Relaxed structures: SnSb

In SnSb, every Sn atom was replaced by Ge or In. Each began in the structure of SnSb, and the atoms and the lattice relaxed within its symmetry.

GeSb (Fm-3m), relaxed in PBEsol (GPAW):
{"group": "Fm-3m", "cell": {"a": 5.724}, "sites": [["Ge", "4b", 0, 0, 0.5], ["Sb", "4a", 0, 0, 0]]}

InSb (Fm-3m), unstable to distortion according to a learned potential, relaxed in PBEsol (GPAW):
{"group": "Fm-3m", "cell": {"a": 6.016}, "sites": [["In", "4b", 0, 0, 0.5], ["Sb", "4a", 0, 0, 0]]}

GeSb (Fm-3m), held on the lattice of SnSb, relaxed in PBEsol (GPAW):
{"group": "Fm-3m", "cell": {"a": 6.077}, "sites": [["Ge", "4b", 0, 0, 0.5], ["Sb", "4a", 0, 0, 0]]}
